Relaxed structures: HfTi2N3

The amount of C in HfTi2N3 was varied, by putting it in place of one N atom (site 1 of 2) in cells of 30 and 12 atoms. In each cell the atoms and the lattice relaxed.

C substituting for N (site 1 of 2) in HfTi2N3 (Immm), 6.67% C, relaxed in PBE (Quantum ESPRESSO):
{"group": "C2/m", "cell": {"a": 10.251, "b": 9.256, "c": 7.583, "beta": 119.47}, "sites": [["C", "2a", 0, 0, 0], ["Hf", "2c", 0, 0, 0.5], ["Hf", "4i", 0.1017, 0.5, 0.9011], ["Hf", "4i", 0.201, 0, 0.3037], ["N", "4g", 0, 0.3309, 0], ["N", "4i", 0.0987, 0.5, 0.3973], ["N", "4i", 0.2008, 0, 0.7987], ["N", "8j", 0.1001, 0.1711, 0.4014], ["N", "8j", 0.1991, 0.3287, 0.7989], ["Ti", "4h", 0, 0.3308, 0.5], ["Ti", "8j", 0.097, 0.1658, 0.9039], ["Ti", "8j", 0.1983, 0.3283, 0.2995]]}

C substituting for N (site 1 of 2) in HfTi2N3 (Immm), 16.7% C, relaxed in PBE (Quantum ESPRESSO):
{"group": "C2/m", "cell": {"a": 5.381, "b": 9.237, "c": 5.387, "beta": 109.81}, "sites": [["C", "2b", 0, 0.5, 0], ["Hf", "4i", 0.2483, 0, 0.2504], ["N", "2c", 0, 0, 0.5], ["N", "4g", 0, 0.1714, 0], ["N", "4h", 0, 0.3292, 0.5], ["Ti", "8j", 0.2436, 0.3353, 0.2444]]}
